YTiNO2 (I212121)

This crystal was modelled from LaTiNO2 (I212121) by replacing La by Y.

Structure relaxed by r2SCAN in our DFT code. Also run on that structure: the hybrid HSE06 (our DFT code). Relaxed separately: PBEsol (our DFT code).

Computing times, on virtual CPUs of a shared AMD EPYC server
Method | k-points | One run
r2SCAN (our DFT code) | 6×6×6 | 61 s on 1 CPU
PBEsol (our DFT code) | 6×6×6 | 34 s on 1 CPU
HLE17 (VASP) | 6×6×6 | not given
r2SCAN+D3(BJ) (our DFT code) | 6×6×6 | 28 s on 1 CPU
HSE06 (our DFT code) | 4×4×4 | 55 s on 1 CPU
One run is the wall time to compute the 10-atom cell from scratch, at fixed geometry with those k-points, plus any analysis of its bands, orbitals and charges, which differs between methods.

A static permittivity above about 25 can be sensitive to the pseudopotential for Ti. Programs then differ by 10 to 40%, and two that agree can share an error.

The crystal is orthorhombic (I212121). Its primitive cell in extended XYZ format, in Å:
10
Lattice="-2.7439 2.73 3.8304 2.7439 -2.73 3.8304 2.7439 2.73 -3.8304" pbc="T T T"
N 2.744 1.365 -1.487
N 0 1.365 1.487
O 1.372 0.597 3.83
O -1.372 2.133 3.83
O 2.744 1.365 1.421
O 2.744 -1.365 2.409
Ti 1.264 0 1.915
Ti -1.264 2.73 1.915
Y 4.116 0.125 0
Y 1.372 2.605 0

Band gap (eV): r2SCAN gives 1.73, HSE06 gives 2.49, PBEsol gives 1.38
Formation energy (eV/atom): r2SCAN gives −2.972, PBEsol gives −2.786
Volume per atom (Å³): r2SCAN gives 11.48, PBEsol gives 11.31
Mean static permittivity: r2SCAN gives 124.4
Bulk modulus (GPa): PBEsol gives 202

In r2SCAN the gap is indirect; the valence edge is mainly N p; the conduction edge is mainly Ti d.

At 0 K, r2SCAN finds no imaginary vibration at the zone centre, though the machine-learned potential MACE-MPA-0 finds it unstable, with imaginary vibration in a supercell of 80 atoms (down to 129i cm⁻¹).